Relaxed structures: TiZnGa2

In TiZnGa2, every Ti atom was replaced by V, Zr or Hf. Each began in the structure of TiZnGa2, and the atoms and the lattice relaxed within its symmetry.

TiZnGa2 (P4/mmm), relaxed in AM05 (VASP):
{"group": "P4/mmm", "cell": {"a": 3.907, "c": 3.824}, "sites": [["Ga", "2e", 0, 0.5, 0.5], ["Ti", "1a", 0, 0, 0], ["Zn", "1c", 0.5, 0.5, 0]]}

TiZnGa2 (P4/mmm), relaxed in MS2 (GPAW):
{"group": "P4/mmm", "cell": {"a": 3.918, "c": 3.835}, "sites": [["Ga", "2e", 0, 0.5, 0.5], ["Ti", "1a", 0, 0, 0], ["Zn", "1c", 0.5, 0.5, 0]]}

TiZnGa2 (P4/mmm), relaxed in LDA (SIESTA):
{"group": "P4/mmm", "cell": {"a": 3.863, "c": 3.779}, "sites": [["Ga", "2e", 0, 0.5, 0.5], ["Ti", "1a", 0, 0, 0], ["Zn", "1c", 0.5, 0.5, 0]]}

VZnGa2 (P4/mmm), spin-polarized, relaxed in PBEsol (our DFT code):
{"group": "P4/mmm", "cell": {"a": 3.864, "c": 3.717}, "sites": [["Ga", "2e", 0, 0.5, 0.5], ["V", "1a", 0, 0, 0], ["Zn", "1c", 0.5, 0.5, 0]]}

VZnGa2 (P4/mmm), spin-polarized, relaxed in AM05 (VASP):
{"group": "P4/mmm", "cell": {"a": 3.859, "c": 3.72}, "sites": [["Ga", "2e", 0, 0.5, 0.5], ["V", "1a", 0, 0, 0], ["Zn", "1c", 0.5, 0.5, 0]]}

VZnGa2 (P4/mmm), spin-polarized, relaxed in MS2 (GPAW):
{"group": "P4/mmm", "cell": {"a": 3.924, "c": 3.683}, "sites": [["Ga", "2e", 0, 0.5, 0.5], ["V", "1a", 0, 0, 0], ["Zn", "1c", 0.5, 0.5, 0]]}

VZnGa2 (P4/mmm), spin-polarized, relaxed in HSE06 (our DFT code):
{"group": "P4/mmm", "cell": {"a": 3.972, "c": 3.727}, "sites": [["Ga", "2e", 0, 0.5, 0.5], ["V", "1a", 0, 0, 0], ["Zn", "1c", 0.5, 0.5, 0]]}

ZrZnGa2 (P4/mmm), relaxed in AM05 (VASP):
{"group": "P4/mmm", "cell": {"a": 4.039, "c": 3.967}, "sites": [["Ga", "2e", 0, 0.5, 0.5], ["Zn", "1c", 0.5, 0.5, 0], ["Zr", "1a", 0, 0, 0]]}

ZrZnGa2 (P4/mmm), relaxed in MS2 (GPAW):
{"group": "P4/mmm", "cell": {"a": 4.046, "c": 3.973}, "sites": [["Ga", "2e", 0, 0.5, 0.5], ["Zn", "1c", 0.5, 0.5, 0], ["Zr", "1a", 0, 0, 0]]}

ZrZnGa2 (P4/mmm), relaxed in HSE06 (our DFT code):
{"group": "P4/mmm", "cell": {"a": 4.08, "c": 4.002}, "sites": [["Ga", "2e", 0, 0.5, 0.5], ["Zn", "1c", 0.5, 0.5, 0], ["Zr", "1a", 0, 0, 0]]}

HfZnGa2 (P4/mmm), relaxed in PBEsol (our DFT code):
{"group": "P4/mmm", "cell": {"a": 4.021, "c": 3.939}, "sites": [["Ga", "2e", 0, 0.5, 0.5], ["Hf", "1a", 0, 0, 0], ["Zn", "1c", 0.5, 0.5, 0]]}

HfZnGa2 (P4/mmm), relaxed in AM05 (VASP):
{"group": "P4/mmm", "cell": {"a": 4.017, "c": 3.936}, "sites": [["Ga", "2e", 0, 0.5, 0.5], ["Hf", "1a", 0, 0, 0], ["Zn", "1c", 0.5, 0.5, 0]]}

HfZnGa2 (P4/mmm), relaxed in MS2 (GPAW):
{"group": "P4/mmm", "cell": {"a": 4.019, "c": 3.948}, "sites": [["Ga", "2e", 0, 0.5, 0.5], ["Hf", "1a", 0, 0, 0], ["Zn", "1c", 0.5, 0.5, 0]]}

HfZnGa2 (P4/mmm), held on the lattice of TiZnGa2, relaxed in r2SCAN (our DFT code):
{"group": "P4/mmm", "cell": {"a": 3.929, "c": 3.848}, "sites": [["Ga", "2e", 0, 0.5, 0.5], ["Hf", "1a", 0, 0, 0], ["Zn", "1c", 0.5, 0.5, 0]]}

HfZnGa2 (P4/mmm), held on the lattice of TiZnGa2, relaxed in PBEsol (our DFT code):
{"group": "P4/mmm", "cell": {"a": 3.908, "c": 3.825}, "sites": [["Ga", "2e", 0, 0.5, 0.5], ["Hf", "1a", 0, 0, 0], ["Zn", "1c", 0.5, 0.5, 0]]}

HfZnGa2 (P4/mmm), held on the lattice of TiZnGa2, relaxed in AM05 (VASP):
{"group": "P4/mmm", "cell": {"a": 3.907, "c": 3.824}, "sites": [["Ga", "2e", 0, 0.5, 0.5], ["Hf", "1a", 0, 0, 0], ["Zn", "1c", 0.5, 0.5, 0]]}

HfZnGa2 (P4/mmm), held on the lattice of TiZnGa2, relaxed in MS2 (GPAW):
{"group": "P4/mmm", "cell": {"a": 3.918, "c": 3.835}, "sites": [["Ga", "2e", 0, 0.5, 0.5], ["Hf", "1a", 0, 0, 0], ["Zn", "1c", 0.5, 0.5, 0]]}

HfZnGa2 (P4/mmm), held on the lattice of TiZnGa2, relaxed in HSE06 (our DFT code):
{"group": "P4/mmm", "cell": {"a": 3.948, "c": 3.853}, "sites": [["Ga", "2e", 0, 0.5, 0.5], ["Hf", "1a", 0, 0, 0], ["Zn", "1c", 0.5, 0.5, 0]]}
